Relaxed structures: Be2Mg5ZnS8

In Be2Mg5ZnS8, every Mg atom was replaced by Cd or Hg. Each began in the structure of Be2Mg5ZnS8, and the atoms and the lattice relaxed within its symmetry.

Be2Mg5ZnS8 (C2), relaxed in HSE06 (VASP):
{"group": "C2", "cell": {"a": 7.712, "b": 10.715, "c": 7.715, "beta": 90.0}, "sites": [["Be", "4c", 0.2486, 0.25, 0.7478], ["Mg", "2a", 0, 0.0002, 0], ["Mg", "2a", 0, 0.5005, 0], ["Mg", "2b", 0, 0.4999, 0.5], ["Mg", "4c", 0.2498, 0.25, 0.2528], ["S", "4c", 0.0245, 0.3651, 0.7499], ["S", "4c", 0.025, 0.8669, 0.2564], ["S", "4c", 0.2442, 0.1312, 0.525], ["S", "4c", 0.2493, 0.6368, 0.0245], ["Zn", "2b", 0, 0.9993, 0.5]]}

Be2Mg5ZnS8 (C2), relaxed in PBEsol (VASP):
{"group": "C2", "cell": {"a": 7.699, "b": 10.656, "c": 7.7, "beta": 90.0}, "sites": [["Be", "4c", 0.2483, 0.2501, 0.7528], ["Mg", "2a", 0, 0.9997, 0], ["Mg", "2b", 0, 0.5, 0.5], ["Mg", "2b", 0, 0.9993, 0.5], ["Mg", "4c", 0.2499, 0.25, 0.2463], ["S", "4c", 0.0249, 0.1351, 0.7502], ["S", "4c", 0.0259, 0.6328, 0.2415], ["S", "4c", 0.2422, 0.3697, 0.9742], ["S", "4c", 0.2492, 0.8624, 0.475], ["Zn", "2a", 0, 0.5009, 0]]}

Be2Mg5ZnS8 (C2), relaxed in r2SCAN (VASP):
{"group": "C2", "cell": {"a": 7.713, "b": 10.714, "c": 7.714, "beta": 90.0}, "sites": [["Be", "4c", 0.2483, 0.2501, 0.7524], ["Mg", "2a", 0, 0, 0], ["Mg", "2b", 0, 0.4998, 0.5], ["Mg", "2b", 0, 0.9995, 0.5], ["Mg", "4c", 0.2498, 0.25, 0.2469], ["S", "4c", 0.0236, 0.1345, 0.7501], ["S", "4c", 0.0243, 0.6324, 0.2427], ["S", "4c", 0.2434, 0.3696, 0.9758], ["S", "4c", 0.2492, 0.8634, 0.4764], ["Zn", "2a", 0, 0.5006, 0]]}

Be2Mg5ZnS8 (C2), relaxed in SG4 (VASP):
{"group": "C2", "cell": {"a": 7.686, "b": 10.626, "c": 7.687, "beta": 90.0}, "sites": [["Be", "4c", 0.2483, 0.2499, 0.7473], ["Mg", "2a", 0, 0.5007, 0], ["Mg", "2a", 0, 0.9998, 0], ["Mg", "2b", 0, 0.5005, 0.5], ["Mg", "4c", 0.2499, 0.25, 0.2537], ["S", "4c", 0.0252, 0.3649, 0.7498], ["S", "4c", 0.0262, 0.8669, 0.2584], ["S", "4c", 0.2422, 0.1305, 0.5261], ["S", "4c", 0.2494, 0.6377, 0.0252], ["Zn", "2b", 0, 0.999, 0.5]]}

Be2ZnCd5S8 (C2), relaxed in PBEsol (VASP):
{"group": "C2", "cell": {"a": 7.845, "b": 10.853, "c": 7.846, "beta": 90.01}, "sites": [["Be", "4c", 0.2483, 0.2501, 0.7551], ["Cd", "2a", 0, 0.9973, 0], ["Cd", "2b", 0, 0.5019, 0.5], ["Cd", "2b", 0, 0.9995, 0.5], ["Cd", "4c", 0.248, 0.75, 0.7546], ["S", "4c", 0.0307, 0.1385, 0.7509], ["S", "4c", 0.0325, 0.6327, 0.2346], ["S", "4c", 0.2355, 0.3702, 0.9685], ["S", "4c", 0.2493, 0.8584, 0.4683], ["Zn", "2a", 0, 0.5011, 0]]}

Be2ZnCd5S8 (C2), relaxed in r2SCAN (VASP):
{"group": "C2", "cell": {"a": 7.917, "b": 10.915, "c": 7.917, "beta": 90.02}, "sites": [["Be", "4c", 0.2476, 0.2502, 0.7549], ["Cd", "2a", 0, 0.9973, 0], ["Cd", "2b", 0, 0.502, 0.5], ["Cd", "2b", 0, 0.9996, 0.5], ["Cd", "4c", 0.2478, 0.75, 0.755], ["S", "4c", 0.0306, 0.1385, 0.7509], ["S", "4c", 0.0328, 0.6325, 0.2341], ["S", "4c", 0.2353, 0.3706, 0.9682], ["S", "4c", 0.2492, 0.8584, 0.4684], ["Zn", "2a", 0, 0.5008, 0]]}

Be2ZnCd5S8 (C2), relaxed in SG4 (VASP):
{"group": "C2", "cell": {"a": 7.841, "b": 10.829, "c": 7.842, "beta": 90.01}, "sites": [["Be", "4c", 0.2482, 0.2502, 0.7549], ["Cd", "2a", 0, 0.9971, 0], ["Cd", "2b", 0, 0.5021, 0.5], ["Cd", "2b", 0, 0.9995, 0.5], ["Cd", "4c", 0.248, 0.75, 0.755], ["S", "4c", 0.031, 0.1387, 0.7509], ["S", "4c", 0.0331, 0.633, 0.2345], ["S", "4c", 0.2353, 0.3701, 0.9678], ["S", "4c", 0.2494, 0.8581, 0.4681], ["Zn", "2a", 0, 0.5012, 0]]}

Be2ZnHg5S8 (C2), relaxed in PBEsol (VASP):
{"group": "C2", "cell": {"a": 7.881, "b": 10.918, "c": 7.88, "beta": 90.0}, "sites": [["Be", "4c", 0.2487, 0.2496, 0.745], ["Hg", "2a", 0, 0.4997, 0], ["Hg", "2a", 0, 0.997, 0], ["Hg", "2b", 0, 0.5045, 0.5], ["Hg", "4c", 0.2465, 0.7504, 0.745], ["S", "4c", 0.0325, 0.3601, 0.7486], ["S", "4c", 0.0347, 0.8673, 0.2673], ["S", "4c", 0.2337, 0.1298, 0.5339], ["S", "4c", 0.2492, 0.6426, 0.033], ["Zn", "2b", 0, 0.9991, 0.5]]}

Be2ZnHg5S8 (C2), relaxed in r2SCAN (VASP):
{"group": "C2", "cell": {"a": 7.952, "b": 10.972, "c": 7.951, "beta": 90.01}, "sites": [["Be", "4c", 0.2478, 0.2505, 0.7549], ["Hg", "2a", 0, 0.9947, 0], ["Hg", "2b", 0, 0.0006, 0.5], ["Hg", "2b", 0, 0.5033, 0.5], ["Hg", "4c", 0.2462, 0.7493, 0.755], ["S", "4c", 0.0325, 0.1399, 0.7517], ["S", "4c", 0.0353, 0.6326, 0.2319], ["S", "4c", 0.2331, 0.3706, 0.9658], ["S", "4c", 0.2489, 0.8573, 0.4667], ["Zn", "2a", 0, 0.5008, 0]]}

Be2ZnHg5S8 (C2), relaxed in SG4 (VASP):
{"group": "C2", "cell": {"a": 7.871, "b": 10.895, "c": 7.87, "beta": 90.0}, "sites": [["Be", "4c", 0.2486, 0.2496, 0.7452], ["Hg", "2a", 0, 0.4997, 0], ["Hg", "2a", 0, 0.9969, 0], ["Hg", "2b", 0, 0.5047, 0.5], ["Hg", "4c", 0.2463, 0.7505, 0.7446], ["S", "4c", 0.0326, 0.3599, 0.7485], ["S", "4c", 0.0352, 0.8671, 0.2672], ["S", "4c", 0.2336, 0.1299, 0.5345], ["S", "4c", 0.2492, 0.6428, 0.033], ["Zn", "2b", 0, 0.999, 0.5]]}

Be2ZnCd5S8 (C2), held on the lattice of Be2Mg5ZnS8, relaxed in HSE06 (VASP):
{"group": "C2", "cell": {"a": 7.712, "b": 10.715, "c": 7.715, "beta": 90.0}, "sites": [["Be", "4c", 0.2479, 0.2499, 0.7455], ["Cd", "2a", 0, 0.5006, 0], ["Cd", "2a", 0, 0.9974, 0], ["Cd", "2b", 0, 0.5034, 0.5], ["Cd", "4c", 0.2475, 0.7499, 0.7445], ["S", "4c", 0.0314, 0.3612, 0.7489], ["S", "4c", 0.0344, 0.8664, 0.2653], ["S", "4c", 0.2352, 0.1303, 0.5337], ["S", "4c", 0.2497, 0.6423, 0.0322], ["Zn", "2b", 0, 0.9987, 0.5]]}

Be2ZnCd5S8 (C2), held on the lattice of Be2Mg5ZnS8, relaxed in PBEsol (VASP):
{"group": "C2", "cell": {"a": 7.699, "b": 10.656, "c": 7.7, "beta": 90.0}, "sites": [["Be", "4c", 0.2481, 0.2501, 0.7549], ["Cd", "2a", 0, 0.9962, 0], ["Cd", "2b", 0, 0.503, 0.5], ["Cd", "2b", 0, 0.9993, 0.5], ["Cd", "4c", 0.2473, 0.75, 0.7554], ["S", "4c", 0.0307, 0.1386, 0.7512], ["S", "4c", 0.0338, 0.6331, 0.2341], ["S", "4c", 0.2345, 0.3702, 0.9671], ["S", "4c", 0.2499, 0.8579, 0.4683], ["Zn", "2a", 0, 0.5013, 0]]}

Be2ZnCd5S8 (C2), held on the lattice of Be2Mg5ZnS8, relaxed in r2SCAN (VASP):
{"group": "C2", "cell": {"a": 7.713, "b": 10.714, "c": 7.714, "beta": 90.0}, "sites": [["Be", "4c", 0.2473, 0.2501, 0.7547], ["Cd", "2a", 0, 0.9959, 0], ["Cd", "2b", 0, 0.5032, 0.5], ["Cd", "2b", 0, 0.9993, 0.5], ["Cd", "4c", 0.2467, 0.7501, 0.7561], ["S", "4c", 0.0305, 0.1386, 0.7513], ["S", "4c", 0.0346, 0.633, 0.2335], ["S", "4c", 0.2339, 0.3706, 0.9665], ["S", "4c", 0.2499, 0.8577, 0.4684], ["Zn", "2a", 0, 0.5014, 0]]}

Be2ZnCd5S8 (C2), held on the lattice of Be2Mg5ZnS8, relaxed in SG4 (VASP):
{"group": "C2", "cell": {"a": 7.686, "b": 10.627, "c": 7.687, "beta": 90.0}, "sites": [["Be", "4c", 0.2479, 0.2499, 0.7454], ["Cd", "2a", 0, 0.5009, 0], ["Cd", "2a", 0, 0.9967, 0], ["Cd", "2b", 0, 0.5042, 0.5], ["Cd", "4c", 0.2471, 0.75, 0.7439], ["S", "4c", 0.031, 0.3613, 0.7488], ["S", "4c", 0.0346, 0.8665, 0.2661], ["S", "4c", 0.2341, 0.1298, 0.5338], ["S", "4c", 0.2498, 0.1425, 0.9683], ["Zn", "2b", 0, 0.9984, 0.5]]}
